Relaxed structures: Nb4S5Se3

Biaxial strain was applied to Nb4S5Se3 in the (0001) plane. Positive strain is tensile. The atoms and the rest of the lattice relaxed, so that the only stress is the imposed one.

Nb4S5Se3 (P3m1), relaxed in rev-vdW-DF2 (CP2K):
{"group": "P3m1", "cell": {"a": 3.378, "c": 24.856}, "sites": [["Nb", "1a", 0, 0, 0.3793], ["Nb", "1a", 0, 0, 0.8729], ["Nb", "1c", "2/3", "1/3", 0.1244], ["Nb", "1c", "2/3", "1/3", 0.6203], ["S", "1a", 0, 0, 0.0632], ["S", "1a", 0, 0, 0.5581], ["S", "1a", 0, 0, 0.683], ["S", "1c", "2/3", "1/3", 0.3167], ["S", "1c", "2/3", "1/3", 0.4416], ["Se", "1a", 0, 0, 0.1946], ["Se", "1c", "2/3", "1/3", 0.8038], ["Se", "1c", "2/3", "1/3", 0.9422]]}

Nb4S5Se3 (P3m1), +1% biaxial strain in the (0001) plane, relaxed in r2SCAN+D3(BJ) (VASP):
{"group": "P3m1", "cell": {"a": 3.41, "c": 24.811}, "sites": [["Nb", "1a", 0, 0, 0.3784], ["Nb", "1a", 0, 0, 0.8734], ["Nb", "1c", "2/3", "1/3", 0.1238], ["Nb", "1c", "2/3", "1/3", 0.6214], ["S", "1a", 0, 0, 0.0637], ["S", "1a", 0, 0, 0.5602], ["S", "1a", 0, 0, 0.6831], ["S", "1c", "2/3", "1/3", 0.3168], ["S", "1c", "2/3", "1/3", 0.4398], ["Se", "1a", 0, 0, 0.1926], ["Se", "1c", "2/3", "1/3", 0.8058], ["Se", "1c", "2/3", "1/3", 0.9411]]}

Nb4S5Se3 (P3m1), +1% biaxial strain in the (0001) plane, relaxed in PBE+D3(BJ) (VASP):
{"group": "P3m1", "cell": {"a": 3.379, "c": 24.202}, "sites": [["Nb", "1a", 0, 0, 0.3785], ["Nb", "1a", 0, 0, 0.8733], ["Nb", "1c", "2/3", "1/3", 0.1241], ["Nb", "1c", "2/3", "1/3", 0.621], ["S", "1a", 0, 0, 0.0618], ["S", "1a", 0, 0, 0.5578], ["S", "1a", 0, 0, 0.6848], ["S", "1c", "2/3", "1/3", 0.3148], ["S", "1c", "2/3", "1/3", 0.4418], ["Se", "1a", 0, 0, 0.1953], ["Se", "1c", "2/3", "1/3", 0.8031], ["Se", "1c", "2/3", "1/3", 0.9436]]}

Nb4S5Se3 (P3m1), +1% biaxial strain in the (0001) plane, relaxed in rev-vdW-DF2 (CP2K):
{"group": "P3m1", "cell": {"a": 3.412, "c": 24.732}, "sites": [["Nb", "1a", 0, 0, 0.3793], ["Nb", "1a", 0, 0, 0.8729], ["Nb", "1c", "2/3", "1/3", 0.1244], ["Nb", "1c", "2/3", "1/3", 0.6202], ["S", "1a", 0, 0, 0.0634], ["S", "1a", 0, 0, 0.5582], ["S", "1a", 0, 0, 0.6828], ["S", "1c", "2/3", "1/3", 0.3168], ["S", "1c", "2/3", "1/3", 0.4414], ["Se", "1a", 0, 0, 0.1945], ["Se", "1c", "2/3", "1/3", 0.804], ["Se", "1c", "2/3", "1/3", 0.9421]]}

Nb4S5Se3 (P3m1), +2% biaxial strain in the (0001) plane, relaxed in r2SCAN+D3(BJ) (VASP):
{"group": "P3m1", "cell": {"a": 3.444, "c": 24.703}, "sites": [["Nb", "1a", 0, 0, 0.3785], ["Nb", "1a", 0, 0, 0.8734], ["Nb", "1c", "2/3", "1/3", 0.1238], ["Nb", "1c", "2/3", "1/3", 0.6213], ["S", "1a", 0, 0, 0.0639], ["S", "1a", 0, 0, 0.5602], ["S", "1a", 0, 0, 0.6829], ["S", "1c", "2/3", "1/3", 0.3169], ["S", "1c", "2/3", "1/3", 0.4397], ["Se", "1a", 0, 0, 0.1925], ["Se", "1c", "2/3", "1/3", 0.806], ["Se", "1c", "2/3", "1/3", 0.941]]}

Nb4S5Se3 (P3m1), +2% biaxial strain in the (0001) plane, relaxed in PBE+D3(BJ) (VASP):
{"group": "P3m1", "cell": {"a": 3.412, "c": 24.105}, "sites": [["Nb", "1a", 0, 0, 0.3786], ["Nb", "1a", 0, 0, 0.8734], ["Nb", "1c", "2/3", "1/3", 0.124], ["Nb", "1c", "2/3", "1/3", 0.621], ["S", "1a", 0, 0, 0.062], ["S", "1a", 0, 0, 0.558], ["S", "1a", 0, 0, 0.6846], ["S", "1c", "2/3", "1/3", 0.315], ["S", "1c", "2/3", "1/3", 0.4417], ["Se", "1a", 0, 0, 0.1951], ["Se", "1c", "2/3", "1/3", 0.8034], ["Se", "1c", "2/3", "1/3", 0.9434]]}

Nb4S5Se3 (P3m1), +2% biaxial strain in the (0001) plane, relaxed in rev-vdW-DF2 (CP2K):
{"group": "P3m1", "cell": {"a": 3.446, "c": 24.603}, "sites": [["Nb", "1a", 0, 0, 0.3793], ["Nb", "1a", 0, 0, 0.873], ["Nb", "1c", "2/3", "1/3", 0.1243], ["Nb", "1c", "2/3", "1/3", 0.6202], ["S", "1a", 0, 0, 0.0636], ["S", "1a", 0, 0, 0.5583], ["S", "1a", 0, 0, 0.6827], ["S", "1c", "2/3", "1/3", 0.3169], ["S", "1c", "2/3", "1/3", 0.4413], ["Se", "1a", 0, 0, 0.1944], ["Se", "1c", "2/3", "1/3", 0.8042], ["Se", "1c", "2/3", "1/3", 0.942]]}

Nb4S5Se3 (P3m1), +3% biaxial strain in the (0001) plane, relaxed in r2SCAN+D3(BJ) (VASP):
{"group": "P3m1", "cell": {"a": 3.478, "c": 24.572}, "sites": [["Nb", "1a", 0, 0, 0.3786], ["Nb", "1a", 0, 0, 0.8734], ["Nb", "1c", "2/3", "1/3", 0.1238], ["Nb", "1c", "2/3", "1/3", 0.6211], ["S", "1a", 0, 0, 0.0641], ["S", "1a", 0, 0, 0.5602], ["S", "1a", 0, 0, 0.6826], ["S", "1c", "2/3", "1/3", 0.3171], ["S", "1c", "2/3", "1/3", 0.4397], ["Se", "1a", 0, 0, 0.1925], ["Se", "1c", "2/3", "1/3", 0.806], ["Se", "1c", "2/3", "1/3", 0.9408]]}

Nb4S5Se3 (P3m1), +3% biaxial strain in the (0001) plane, relaxed in PBE+D3(BJ) (VASP):
{"group": "P3m1", "cell": {"a": 3.446, "c": 24.015}, "sites": [["Nb", "1a", 0, 0, 0.3785], ["Nb", "1a", 0, 0, 0.8735], ["Nb", "1c", "2/3", "1/3", 0.1237], ["Nb", "1c", "2/3", "1/3", 0.6212], ["S", "1a", 0, 0, 0.0621], ["S", "1a", 0, 0, 0.5584], ["S", "1a", 0, 0, 0.6845], ["S", "1c", "2/3", "1/3", 0.3151], ["S", "1c", "2/3", "1/3", 0.4413], ["Se", "1a", 0, 0, 0.1947], ["Se", "1c", "2/3", "1/3", 0.8037], ["Se", "1c", "2/3", "1/3", 0.9433]]}

Nb4S5Se3 (P3m1), +3% biaxial strain in the (0001) plane, relaxed in rev-vdW-DF2 (CP2K):
{"group": "P3m1", "cell": {"a": 3.479, "c": 24.477}, "sites": [["Nb", "1a", 0, 0, 0.3793], ["Nb", "1a", 0, 0, 0.8731], ["Nb", "1c", "2/3", "1/3", 0.1242], ["Nb", "1c", "2/3", "1/3", 0.6201], ["S", "1a", 0, 0, 0.0638], ["S", "1a", 0, 0, 0.5583], ["S", "1a", 0, 0, 0.6825], ["S", "1c", "2/3", "1/3", 0.3169], ["S", "1c", "2/3", "1/3", 0.4412], ["Se", "1a", 0, 0, 0.1944], ["Se", "1c", "2/3", "1/3", 0.8043], ["Se", "1c", "2/3", "1/3", 0.9419]]}

Nb4S5Se3 (P3m1), +3% biaxial strain in the (0001) plane, other dimensions held, relaxed in r2SCAN+D3(BJ) (VASP):
{"group": "P3m1", "cell": {"a": 3.478, "c": 24.899}, "sites": [["Nb", "1a", 0, 0, 0.3785], ["Nb", "1a", 0, 0, 0.8734], ["Nb", "1c", "2/3", "1/3", 0.1238], ["Nb", "1c", "2/3", "1/3", 0.6213], ["S", "1a", 0, 0, 0.0647], ["S", "1a", 0, 0, 0.561], ["S", "1a", 0, 0, 0.6821], ["S", "1c", "2/3", "1/3", 0.3178], ["S", "1c", "2/3", "1/3", 0.4389], ["Se", "1a", 0, 0, 0.1916], ["Se", "1c", "2/3", "1/3", 0.8069], ["Se", "1c", "2/3", "1/3", 0.9401]]}

Nb4S5Se3 (P3m1), +3% biaxial strain in the (0001) plane, other dimensions held, relaxed in PBE+D3(BJ) (VASP):
{"group": "P3m1", "cell": {"a": 3.446, "c": 24.303}, "sites": [["Nb", "1a", 0, 0, 0.3786], ["Nb", "1a", 0, 0, 0.8734], ["Nb", "1c", "2/3", "1/3", 0.1237], ["Nb", "1c", "2/3", "1/3", 0.6212], ["S", "1a", 0, 0, 0.0627], ["S", "1a", 0, 0, 0.559], ["S", "1a", 0, 0, 0.6839], ["S", "1c", "2/3", "1/3", 0.3158], ["S", "1c", "2/3", "1/3", 0.4408], ["Se", "1a", 0, 0, 0.194], ["Se", "1c", "2/3", "1/3", 0.8044], ["Se", "1c", "2/3", "1/3", 0.9425]]}

Nb4S5Se3 (P3m1), +3% biaxial strain in the (0001) plane, other dimensions held, relaxed in rev-vdW-DF2 (CP2K):
{"group": "P3m1", "cell": {"a": 3.479, "c": 24.856}, "sites": [["Nb", "1a", 0, 0, 0.3794], ["Nb", "1a", 0, 0, 0.873], ["Nb", "1c", "2/3", "1/3", 0.1242], ["Nb", "1c", "2/3", "1/3", 0.6201], ["S", "1a", 0, 0, 0.0645], ["S", "1a", 0, 0, 0.5591], ["S", "1a", 0, 0, 0.6817], ["S", "1c", "2/3", "1/3", 0.3179], ["S", "1c", "2/3", "1/3", 0.4405], ["Se", "1a", 0, 0, 0.1934], ["Se", "1c", "2/3", "1/3", 0.8052], ["Se", "1c", "2/3", "1/3", 0.941]]}
